Relaxed structures: Ag2ZnSiS4

In Ag2ZnSiS4, every S atom was replaced by O, Se or Te. Each began in the structure of Ag2ZnSiS4, and the atoms and the lattice relaxed within its symmetry.

Ag2ZnSiS4 (I-42m), relaxed in r2SCAN+D3(BJ)-ATM:
{"group": "I-42m", "cell": {"a": 5.229, "c": 11.995}, "sites": [["Ag", "4d", 0, 0.5, 0.25], ["S", "8i", 0.2326, 0.2326, 0.6058], ["Si", "2b", 0, 0, 0.5], ["Zn", "2a", 0, 0, 0]]}

Ag2ZnSiO4 (I-42m), relaxed in PBEsol:
{"group": "I-42m", "cell": {"a": 4.313, "c": 10.876}, "sites": [["Ag", "4d", 0, 0.5, 0.25], ["O", "8i", 0.22, 0.22, 0.5879], ["Si", "2b", 0, 0, 0.5], ["Zn", "2a", 0, 0, 0]]}

Ag2ZnSiO4 (I-42m), relaxed in r2SCAN+D3(BJ)-ATM:
{"group": "I-42m", "cell": {"a": 4.31, "c": 10.929}, "sites": [["Ag", "4d", 0, 0.5, 0.25], ["O", "8i", 0.2189, 0.2189, 0.5869], ["Si", "2b", 0, 0, 0.5], ["Zn", "2a", 0, 0, 0]]}

Ag2ZnSiSe4 (I-42m), relaxed in r2SCAN+D3(BJ)-ATM:
{"group": "I-42m", "cell": {"a": 5.53, "c": 12.464}, "sites": [["Ag", "4d", 0, 0.5, 0.25], ["Se", "8i", 0.2355, 0.2355, 0.6093], ["Si", "2b", 0, 0, 0.5], ["Zn", "2a", 0, 0, 0]]}

Ag2ZnSiTe4 (I-42m), relaxed in r2SCAN+D3(BJ)-ATM:
{"group": "I-42m", "cell": {"a": 6.051, "c": 12.895}, "sites": [["Ag", "4d", 0, 0.5, 0.25], ["Si", "2b", 0, 0, 0.5], ["Te", "8i", 0.24, 0.24, 0.6161], ["Zn", "2a", 0, 0, 0]]}

Ag2ZnSiSe4 (I-42m), held on the lattice of Ag2ZnSiS4, relaxed in r2SCAN:
{"group": "I-42m", "cell": {"a": 5.254, "c": 12.033}, "sites": [["Ag", "4d", 0, 0.5, 0.25], ["Se", "8i", 0.2389, 0.2389, 0.6108], ["Si", "2b", 0, 0, 0.5], ["Zn", "2a", 0, 0, 0]]}

Ag2ZnSiSe4 (I-42m), held on the lattice of Ag2ZnSiS4, relaxed in PBEsol:
{"group": "I-42m", "cell": {"a": 5.243, "c": 11.739}, "sites": [["Ag", "4d", 0, 0.5, 0.25], ["Se", "8i", 0.2402, 0.2402, 0.6126], ["Si", "2b", 0, 0, 0.5], ["Zn", "2a", 0, 0, 0]]}

Ag2ZnSiSe4 (I-42m), held on the lattice of Ag2ZnSiS4, relaxed in r2SCAN+D3(BJ)-ATM:
{"group": "I-42m", "cell": {"a": 5.229, "c": 11.995}, "sites": [["Ag", "4d", 0, 0.5, 0.25], ["Se", "8i", 0.2391, 0.2391, 0.611], ["Si", "2b", 0, 0, 0.5], ["Zn", "2a", 0, 0, 0]]}
